Relaxed structures: SrPbRu2O6

Biaxial strain was applied to SrPbRu2O6 in the (110) plane. Positive strain is tensile. The atoms and the rest of the lattice relaxed, so that the only stress is the imposed one.

SrPbRu2O6 (I-42m), -2% biaxial strain in the (110) plane, spin-polarized, relaxed in PBEsol (Quantum ESPRESSO):
{"group": "Fmm2", "cell": {"a": 7.615, "b": 7.944, "c": 7.781}, "sites": [["O", "8b", 0.25, 0.25, 0.0002], ["O", "8c", 0, 0.201, 0.2497], ["O", "8d", 0.1986, 0, 0.7527], ["Pb", "4a", 0, 0, 0.9959], ["Ru", "8b", 0.25, 0.25, 0.2502], ["Sr", "4a", 0, 0, 0.4985]]}

SrPbRu2O6 (I-42m), +2% biaxial strain in the (110) plane, spin-polarized, relaxed in PBEsol (Quantum ESPRESSO):
{"group": "Fmm2", "cell": {"a": 7.646, "b": 7.926, "c": 8.099}, "sites": [["O", "8b", 0.25, 0.25, 0.4997], ["O", "8c", 0, 0.1995, 0.7502], ["O", "8d", 0.1989, 0, 0.2476], ["Pb", "4a", 0, 0, 0.0038], ["Ru", "8b", 0.25, 0.25, 0.25], ["Sr", "4a", 0, 0, 0.5011]]}

SrPbRu2O6 (I-42m), +2% biaxial strain in the (110) plane, other dimensions held, spin-polarized, relaxed in PBEsol (Quantum ESPRESSO):
{"group": "Fmm2", "cell": {"a": 7.77, "b": 7.926, "c": 8.099}, "sites": [["O", "8b", 0.25, 0.25, 0.4998], ["O", "8c", 0, 0.2016, 0.7507], ["O", "8d", 0.201, 0, 0.2479], ["Pb", "4a", 0, 0, 0.0024], ["Ru", "8b", 0.25, 0.25, 0.25], ["Sr", "4a", 0, 0, 0.5007]]}
